Relaxed structures: PdNiAu2Sn4

In PdNiAu2Sn4, one Sn atom in 16 (6-fold site) was replaced by Al or Ge. All runs used one cell of 32 atoms, in which the atoms and the lattice relaxed.

PdNiAu2Sn4 (P2/m), relaxed in r2SCAN:
{"group": "P2/m", "cell": {"a": 5.487, "b": 4.151, "c": 7.189, "beta": 90.43}, "sites": [["Au", "1d", 0.5, 0, 0], ["Au", "1h", 0.5, 0.5, 0.5], ["Ni", "1a", 0, 0, 0], ["Pd", "1f", 0, 0.5, 0.5], ["Sn", "2m", 0.2268, 0, 0.3242], ["Sn", "2n", 0.2152, 0.5, 0.8431]]}

PdNiAu2Sn4 (P2/m), relaxed in PBEsol:
{"group": "P2/m", "cell": {"a": 5.443, "b": 4.136, "c": 7.147, "beta": 90.37}, "sites": [["Au", "1d", 0.5, 0, 0], ["Au", "1h", 0.5, 0.5, 0.5], ["Ni", "1a", 0, 0, 0], ["Pd", "1f", 0, 0.5, 0.5], ["Sn", "2m", 0.2274, 0, 0.3249], ["Sn", "2n", 0.2167, 0.5, 0.8429]]}

Al substituting for Sn (6-fold site) in PdNiAu2Sn4 (P2/m), 1 in 16, relaxed in r2SCAN:
32
Lattice="-5.451 0 -7.171 5.485 0 -7.197 5.468 -8.2365 -0.013" pbc="T T T"
Sn 4.309 -6.176 -13.268
Sn 1.245 0 -12.052
Sn 1.263 -4.131 -12.029
Au 2.755 -6.151 -10.791
Pd 5.494 -6.15 -10.805
Pd 0.026 -2.087 -10.792
Au 2.777 -1.933 -10.699
Sn 4.247 -4.075 -9.522
Sn -1.224 0 -9.516
Sn 1.176 -6.196 -8.327
Sn 6.662 -6.175 -8.339
Sn 1.194 -2.061 -8.326
Au 2.806 0 -7.328
Au 2.744 -4.156 -7.184
Au -2.724 -4.08 -7.171
Ni 0.015 -4.103 -7.18
Ni 5.483 -4.133 -7.193
Au -2.717 0 -7.173
Ni 0.032 0 -7.191
Sn 4.292 -2.06 -6.084
Sn 4.308 -6.193 -6.03
Sn -1.16 -2.044 -6.017
Sn 1.307 0 -4.906
Sn 1.246 -4.105 -4.846
Pd 5.457 -6.296 -3.567
Au 2.738 -2.085 -3.607
Pd -0.011 -1.94 -3.554
Au 2.76 -6.304 -3.515
Sn 4.23 -4.162 -2.338
Al -1.194 0 -2.31
Sn 1.159 -2.041 -1.143
Ni -0.018 0 -0.041

Al substituting for Sn (6-fold site) in PdNiAu2Sn4 (P2/m), 1 in 16, relaxed in PBEsol:
32
Lattice="-5.4068 0 -7.1354 5.439 0 -7.1601 5.4229 -8.2041 -0.0124" pbc="T T T"
Sn 4.261 -6.154 -13.198
Sn 1.259 -4.112 -11.962
Sn 1.233 0 -11.993
Au 2.733 -6.127 -10.732
Pd 5.447 -6.127 -10.749
Pd 0.024 -2.077 -10.737
Au 2.751 -1.926 -10.648
Sn 4.208 -4.056 -9.479
Sn -1.216 0 -9.471
Sn 1.175 -6.17 -8.286
Sn 6.609 -6.147 -8.295
Sn 1.186 -2.057 -8.283
Au 2.777 0 -7.296
Ni 5.436 -4.114 -7.154
Ni 0.03 0 -7.152
Au -2.701 -4.065 -7.136
Ni 0.013 -4.09 -7.142
Au 2.721 -4.139 -7.148
Au -2.694 0 -7.137
Sn 4.245 -2.05 -6.05
Sn 4.263 -6.167 -5.995
Sn -1.16 -2.037 -5.983
Sn 1.308 0 -4.881
Sn 1.243 -4.092 -4.815
Pd 5.415 -6.271 -3.552
Au 2.717 -2.077 -3.584
Au 2.735 -6.278 -3.501
Pd -0.008 -1.933 -3.54
Sn 4.192 -4.148 -2.331
Al -1.189 0 -2.306
Sn 1.159 -2.034 -1.138
Ni -0.017 0 -0.043

Ge substituting for Sn (6-fold site) in PdNiAu2Sn4 (P2/m), 1 in 16, relaxed in r2SCAN:
32
Lattice="-5.4593 0 -7.1313 5.5039 0 -7.1651 5.4816 -8.268 -0.0169" pbc="T T T"
Au 2.783 -4.125 -14.283
Sn 4.335 -6.216 -13.207
Sn 1.265 -4.153 -11.95
Sn 1.239 0 -12.008
Pd 5.514 -6.181 -10.752
Au 2.771 -6.18 -10.733
Pd 0.032 -2.087 -10.735
Au 2.78 -1.97 -10.669
Sn 4.265 -4.095 -9.483
Sn -1.216 0 -9.472
Sn 1.221 -6.193 -8.273
Sn 6.667 -6.189 -8.289
Sn 1.186 -2.079 -8.272
Au 2.793 0 -7.291
Ni 5.5 -4.134 -7.155
Ni 0.019 -4.134 -7.138
Au 2.76 -4.143 -7.135
Au -2.723 0 -7.138
Ni 0.032 0 -7.15
Sn 4.313 -2.052 -6.059
Sn 4.317 -6.211 -6.017
Sn -1.165 -2.057 -6
Sn 1.338 0 -4.889
Sn 1.243 -4.115 -4.802
Pd 5.474 -6.318 -3.555
Au 2.749 -2.088 -3.584
Au 2.758 -6.298 -3.521
Pd -0.008 -1.95 -3.538
Sn 4.243 -4.173 -2.335
Ge -1.161 0 -2.287
Sn 1.199 -2.075 -1.125
Ni -0.029 0 -0.103

Ge substituting for Sn (6-fold site) in PdNiAu2Sn4 (P2/m), 1 in 16, relaxed in PBEsol:
32
Lattice="-5.4187 0 -7.1011 5.4565 0 -7.1299 5.4376 -8.2324 -0.0144" pbc="T T T"
Au 2.754 -4.106 -14.217
Sn 4.283 -6.192 -13.142
Sn 1.221 0 -11.953
Sn 1.259 -4.129 -11.89
Au 2.745 -6.154 -10.68
Pd 5.464 -6.153 -10.699
Pd 0.027 -2.079 -10.685
Au 2.754 -1.946 -10.612
Sn 4.221 -4.075 -9.441
Sn -1.212 0 -9.43
Sn 1.214 -6.166 -8.238
Sn 6.613 -6.16 -8.248
Sn 1.175 -2.073 -8.234
Au 2.768 0 -7.27
Ni 0.014 -4.118 -7.102
Au 2.735 -4.127 -7.101
Ni 5.451 -4.115 -7.117
Au -2.704 0 -7.106
Ni 0.028 0 -7.115
Sn 4.27 -6.184 -5.981
Sn -1.168 -2.049 -5.967
Sn 4.265 -2.041 -6.027
Sn 1.332 0 -4.867
Sn 1.24 -4.103 -4.775
Au 2.726 -2.078 -3.565
Au 2.735 -6.286 -3.497
Pd 5.432 -6.286 -3.54
Pd -0.005 -1.947 -3.526
Sn 4.202 -4.157 -2.326
Ge -1.15 0 -2.291
Sn 1.195 -2.066 -1.123
Ni -0.027 0 -0.102
